Relaxed structures: Cs2SrCdCl6

One point defect at a time was put into Cs2SrCdCl6: Cl vacancy; Cs vacancy; Sr interstitial. The perfect cell has 30 atoms. Its lattice was held, and the atoms relaxed.

Cs2SrCdCl6 (Fm-3m), relaxed in r2SCAN:
{"group": "Fm-3m", "cell": {"a": 10.91}, "sites": [["Cd", "4b", 0, 0, 0.5], ["Cl", "24e", 0, 0, 0.2597], ["Cs", "8c", 0.25, 0.25, 0.25], ["Sr", "4a", 0, 0, 0]]}

Cs2SrCdCl6 (Fm-3m), relaxed in r2SCAN+D4:
{"group": "Fm-3m", "cell": {"a": 10.873}, "sites": [["Cd", "4b", 0, 0, 0.5], ["Cl", "24e", 0, 0, 0.2597], ["Cs", "8c", 0.25, 0.25, 0.25], ["Sr", "4a", 0, 0, 0]]}

A neutral Cl vacancy in Cs2SrCdCl6 (Fm-3m), 30-atom cell, spin-polarized, relaxed in r2SCAN:
{"group": "Fmm2", "cell": {"a": 10.91, "b": 32.729, "c": 10.91}, "sites": [["Cd", "4a", 0, 0, 0.1095], ["Cd", "8c", 0, 0.1666, 0.6704], ["Cl", "4a", 0, 0, 0.4058], ["Cl", "8c", 0, 0.0807, 0.1598], ["Cl", "8c", 0, 0.0859, 0.6876], ["Cl", "8c", 0, 0.1639, 0.4292], ["Cl", "8c", 0, 0.1701, 0.9088], ["Cl", "8c", 0, 0.2467, 0.6649], ["Cl", "8d", 0.2435, 0, 0.1776], ["Cl", "16e", 0.2398, 0.1665, 0.6684], ["Cs", "8b", 0.25, 0.25, 0.419], ["Cs", "16e", 0.2369, 0.0838, 0.4146], ["Sr", "4a", 0, 0, 0.6576], ["Sr", "8c", 0, 0.1666, 0.1671]]}

A neutral Cl vacancy in Cs2SrCdCl6 (Fm-3m), 30-atom cell, spin-polarized, relaxed in PBEsol:
{"group": "Fmm2", "cell": {"a": 10.795, "b": 32.384, "c": 10.795}, "sites": [["Cd", "4a", 0, 0, 0.1172], ["Cd", "8c", 0, 0.1663, 0.6701], ["Cl", "4a", 0, 0, 0.4035], ["Cl", "8c", 0, 0.0812, 0.1584], ["Cl", "8c", 0, 0.0857, 0.6927], ["Cl", "8c", 0, 0.1625, 0.4288], ["Cl", "8c", 0, 0.1715, 0.9087], ["Cl", "8c", 0, 0.2465, 0.6619], ["Cl", "8d", 0.2448, 0, 0.1828], ["Cl", "16e", 0.24, 0.1663, 0.6683], ["Cs", "8b", 0.25, 0.25, 0.4195], ["Cs", "16e", 0.2377, 0.0839, 0.4113], ["Sr", "4a", 0, 0, 0.6556], ["Sr", "8c", 0, 0.167, 0.1667]]}

A neutral Cl vacancy in Cs2SrCdCl6 (Fm-3m), 30-atom cell, spin-polarized, relaxed in r2SCAN+D4:
{"group": "Fmm2", "cell": {"a": 10.873, "b": 32.619, "c": 10.873}, "sites": [["Cd", "4a", 0, 0, 0.099], ["Cd", "8c", 0, 0.1666, 0.6709], ["Cl", "4a", 0, 0, 0.4101], ["Cl", "8c", 0, 0.08, 0.1566], ["Cl", "8c", 0, 0.0859, 0.6921], ["Cl", "8c", 0, 0.1632, 0.4293], ["Cl", "8c", 0, 0.171, 0.9092], ["Cl", "8c", 0, 0.2469, 0.6643], ["Cl", "8d", 0.2413, 0, 0.1744], ["Cl", "16e", 0.2399, 0.1662, 0.6685], ["Cs", "8b", 0.25, 0.25, 0.4191], ["Cs", "16e", 0.2356, 0.0832, 0.4156], ["Sr", "4a", 0, 0, 0.6625], ["Sr", "8c", 0, 0.1663, 0.167]]}

A neutral Cs vacancy in Cs2SrCdCl6 (Fm-3m), 30-atom cell, spin-polarized, relaxed in r2SCAN:
{"group": "I-4m2", "cell": {"a": 7.714, "c": 32.729}, "sites": [["Cd", "2d", 0, 0.5, 0.75], ["Cd", "4f", 0, 0.5, 0.0836], ["Cl", "4f", 0, 0.5, 0.0051], ["Cl", "4f", 0, 0.5, 0.1642], ["Cl", "4f", 0, 0.5, 0.6695], ["Cl", "8h", 0.2399, 0.2601, 0.75], ["Cl", "16j", 0.2333, 0.2532, 0.0878], ["Cs", "2a", 0, 0, 0], ["Cs", "4e", 0, 0, 0.1679], ["Cs", "4e", 0, 0, 0.335], ["Sr", "2c", 0, 0.5, 0.25], ["Sr", "4f", 0, 0.5, 0.5811]]}

A neutral Cs vacancy in Cs2SrCdCl6 (Fm-3m), 30-atom cell, spin-polarized, relaxed in PBEsol (doubtful):
{"group": "I-4m2", "cell": {"a": 7.633, "c": 32.384}, "sites": [["Cd", "2a", 0, 0, 0], ["Cd", "4e", 0, 0, 0.3334], ["Cl", "4e", 0, 0, 0.0805], ["Cl", "4e", 0, 0, 0.255], ["Cl", "4e", 0, 0, 0.4143], ["Cl", "8g", 0.2402, 0.2402, 0], ["Cl", "16j", 0.2326, 0.2482, 0.3386], ["Cs", "2c", 0, 0.5, 0.25], ["Cs", "4f", 0, 0.5, 0.0821], ["Cs", "4f", 0, 0.5, 0.5849], ["Sr", "2b", 0, 0, 0.5], ["Sr", "4e", 0, 0, 0.1689]]}

A neutral Cs vacancy in Cs2SrCdCl6 (Fm-3m), 30-atom cell, spin-polarized, relaxed in r2SCAN+D4:
{"group": "I-4m2", "cell": {"a": 7.688, "c": 32.619}, "sites": [["Cd", "2a", 0, 0, 0], ["Cd", "4e", 0, 0, 0.3336], ["Cl", "4e", 0, 0, 0.0805], ["Cl", "4e", 0, 0, 0.255], ["Cl", "4e", 0, 0, 0.4142], ["Cl", "8g", 0.24, 0.24, 0], ["Cl", "16j", 0.2335, 0.2469, 0.3378], ["Cs", "2c", 0, 0.5, 0.25], ["Cs", "4f", 0, 0.5, 0.082], ["Cs", "4f", 0, 0.5, 0.5848], ["Sr", "2b", 0, 0, 0.5], ["Sr", "4e", 0, 0, 0.1688]]}

A neutral Sr interstitial in Cs2SrCdCl6 (Fm-3m), 30-atom cell, spin-polarized, relaxed in r2SCAN:
{"group": "Immm", "cell": {"a": 7.714, "b": 7.714, "c": 32.729}, "sites": [["Cd", "2d", 0, 0.5, 0], ["Cd", "4j", 0, 0.5, 0.3325], ["Cl", "4j", 0, 0.5, 0.0867], ["Cl", "4j", 0, 0.5, 0.2543], ["Cl", "4j", 0, 0.5, 0.411], ["Cl", "8n", 0.2394, 0.2359, 0], ["Cl", "16o", 0.2474, 0.2663, 0.3278], ["Cs", "4i", 0, 0, 0.0855], ["Cs", "4i", 0, 0, 0.2484], ["Cs", "4i", 0, 0, 0.3855], ["Sr", "2b", 0, 0.5, 0.5], ["Sr", "2c", 0, 0, 0.5], ["Sr", "4j", 0, 0.5, 0.17]]}

A neutral Sr interstitial in Cs2SrCdCl6 (Fm-3m), 30-atom cell, spin-polarized, relaxed in PBEsol:
{"group": "Immm", "cell": {"a": 7.633, "b": 7.633, "c": 32.384}, "sites": [["Cd", "2d", 0, 0.5, 0], ["Cd", "4j", 0, 0.5, 0.3329], ["Cl", "4j", 0, 0.5, 0.0871], ["Cl", "4j", 0, 0.5, 0.2545], ["Cl", "4j", 0, 0.5, 0.4114], ["Cl", "8n", 0.2415, 0.2377, 0], ["Cl", "16o", 0.2471, 0.2651, 0.328], ["Cs", "4i", 0, 0, 0.0864], ["Cs", "4i", 0, 0, 0.2478], ["Cs", "4i", 0, 0, 0.3856], ["Sr", "2b", 0, 0.5, 0.5], ["Sr", "2c", 0, 0, 0.5], ["Sr", "4j", 0, 0.5, 0.1703]]}

A neutral Sr interstitial in Cs2SrCdCl6 (Fm-3m), 30-atom cell, spin-polarized, relaxed in r2SCAN+D4:
{"group": "Immm", "cell": {"a": 7.688, "b": 7.688, "c": 32.619}, "sites": [["Cd", "2d", 0, 0.5, 0], ["Cd", "4j", 0, 0.5, 0.3326], ["Cl", "4j", 0, 0.5, 0.0865], ["Cl", "4j", 0, 0.5, 0.2542], ["Cl", "4j", 0, 0.5, 0.4112], ["Cl", "8n", 0.2382, 0.2353, 0], ["Cl", "16o", 0.2479, 0.2666, 0.3278], ["Cs", "4i", 0, 0, 0.0855], ["Cs", "4i", 0, 0, 0.2487], ["Cs", "4i", 0, 0, 0.3855], ["Sr", "2b", 0, 0.5, 0.5], ["Sr", "2c", 0, 0, 0.5], ["Sr", "4j", 0, 0.5, 0.1699]]}
